Relaxed structures: As2S3

Sheets with different numbers of (010) layers were taken from layered As2S3, stacked as in the bulk. Each sheet stands free in vacuum, and its atoms and in-plane lattice relaxed.

As2S3 (P21/c), relaxed in PBE+D3(BJ) (GPAW):
{"group": "P2_1/c", "cell": {"a": 4.029, "b": 9.357, "c": 12.217, "beta": 108.78}, "sites": [["As", "4e", 0.1154, 0.1903, 0.2379], ["As", "4e", 0.3873, 0.176, 0.5121], ["S", "4e", 0.0751, 0.7028, 0.6205], ["S", "4e", 0.1602, 0.0937, 0.6535], ["S", "4e", 0.3947, 0.6152, 0.3989]]}

A sheet of As2S3 (P21/c), 1 layer, relaxed in PBE+D3(BJ) (GPAW):
10
Lattice="4.2019 0.0174 0 -0.0474 11.4147 0 0 0 15.9249" pbc="T T F"
S 2.044 1.078 6.621
S 2.017 7.543 6.621
As 0.544 2.699 7.291
As 0.53 5.91 7.291
S 3.956 10.026 7.638
S 1.878 4.31 8.286
As 2.655 0.211 8.633
As 2.621 8.415 8.633
S 4.142 1.844 9.304
S 4.121 6.794 9.304

A sheet of As2S3 (P21/c), 2 layers, relaxed in PBE+D3(BJ) (GPAW):
20
Lattice="4.101 0.0084 0 -0.0706 11.5079 0 0 0 20.6032" pbc="T T F"
S 1.921 7.567 6.513
S 1.937 1.131 6.637
As 0.441 5.952 7.238
As 0.449 2.743 7.367
S 3.787 10.121 7.521
S 1.78 4.369 8.338
As 2.453 8.498 8.534
As 2.524 0.152 8.606
S 3.978 6.916 9.215
S 3.991 1.795 9.366
S 0.039 9.722 11.237
S 0.052 4.6 11.388
As 1.506 11.364 11.997
As 1.577 3.019 12.069
S 2.25 7.147 12.266
S 0.243 1.395 13.082
As 3.581 8.774 13.236
As 3.589 5.565 13.365
S 2.093 10.386 13.966
S 2.11 3.95 14.09
